Relaxed structures: CuSbPCl

Sheets with different numbers of (0001) layers were taken from layered CuSbPCl, stacked as in the bulk. Indices refer to the conventional cell of the ordered crystal (P3m1). Each sheet stands free in vacuum, and its atoms and in-plane lattice relaxed.

A sheet of CuSbPCl (P3m1), 1 layer, unstable to distortion according to a learned potential, relaxed in PBE+D3(BJ) (VASP):
4
Lattice="3.7026 0 0 -1.8513 3.2065 0 0 0 17.1395" pbc="T T F"
Sb 0 0 6.488
P 0 2.138 8.003
Cu 0 0 9.46
Cl 1.851 1.069 10.552

A sheet of CuSbPCl (P3m1), 2 layers, relaxed in PBE+D3(BJ) (VASP):
8
Lattice="3.6927 0 0 -1.8464 3.198 0 0 0 23.9404" pbc="T T F"
Sb 0 0 6.311
P 0 2.132 7.834
Cu 0 0 9.253
Cl 1.846 1.066 10.433
Sb 0 0 13.45
P 0 2.132 14.982
Cu 0 0 16.414
Cl 1.846 1.066 17.533

A sheet of CuSbPCl (P3m1), 3 layers, relaxed in PBE+D3(BJ) (VASP):
12
Lattice="3.6967 0 0 -1.8483 3.2014 0 0 0 30.7413" pbc="T T F"
Sb 0 0 6.282
P 0 2.134 7.809
Cu 0 0 9.203
Cl 1.848 1.067 10.439
Sb 0 0 13.295
P 0 2.134 14.825
Cu 0 0 16.178
Cl 1.848 1.067 17.42
Sb 0 0 20.277
P 0 2.134 21.808
Cu 0 0 23.229
Cl 1.848 1.067 24.356

A sheet of CuSbPCl (P3m1), 4 layers, relaxed in PBE+D3(BJ) (VASP):
16
Lattice="3.7042 0 0 -1.8521 3.208 0 0 0 37.5421" pbc="T T F"
Sb 0 0 6.277
P 0 2.139 7.801
Cu 0 0 9.18
Cl 1.852 1.069 10.438
Sb 0 0 13.243
P 0 2.139 14.773
Cu 0 0 16.11
Cl 1.852 1.069 17.376
Sb 0 0 20.157
P 0 2.139 21.685
Cu 0 0 23.027
Cl 1.852 1.069 24.281
Sb 0 0 27.089
P 0 2.139 28.614
Cu 0 0 30.028
Cl 1.852 1.069 31.155
